Relaxed structures: Ag

The outermost plane of Ag on both faces of a (0001) film of Ag was replaced by Fe, Ni or Rh. The film has 6 atoms in its cell. They relaxed, at the in-plane lattice that an earlier step gave it.

A (0001) film of Ag, about 14 Å thick, relaxed in PBE (VASP):
6
Lattice="2.937 0 0 -1.4685 2.5435 0 0 0 25.1126" pbc="T T F"
Ag 0 1.696 6.601
Ag 1.468 0.848 8.981
Ag 0 1.696 11.365
Ag 1.468 0.848 13.748
Ag 0 1.696 16.132
Ag 1.468 0.848 18.512

A (0001) film of Ag, about 14 Å thick, with Fe for the outermost Ag, spin-polarized, relaxed in PBE (VASP):
6
Lattice="2.937 0 0 -1.4685 2.5435 0 0 0 24.9134" pbc="T T F"
Fe 0 1.696 6.684
Ag 1.468 0.848 8.859
Ag 0 1.696 11.259
Ag 1.468 0.848 13.654
Ag 0 1.696 16.055
Fe 1.468 0.848 18.229

A (0001) film of Ag, about 14 Å thick, with Ni for the outermost Ag, spin-polarized, relaxed in PBE (VASP):
6
Lattice="2.937 0 0 -1.4685 2.5435 0 0 0 24.9134" pbc="T T F"
Ni 0 1.696 6.784
Ag 1.468 0.848 8.855
Ag 0 1.696 11.257
Ag 1.468 0.848 13.657
Ag 0 1.696 16.059
Ni 1.468 0.848 18.129

A (0001) film of Ag, about 14 Å thick, with Rh for the outermost Ag, spin-polarized, relaxed in PBE (VASP):
6
Lattice="2.937 0 0 -1.4685 2.5435 0 0 0 24.9134" pbc="T T F"
Rh 0 1.696 6.604
Ag 1.468 0.848 8.857
Ag 0 1.696 11.252
Ag 1.468 0.848 13.661
Ag 0 1.696 16.056
Rh 1.468 0.848 18.31
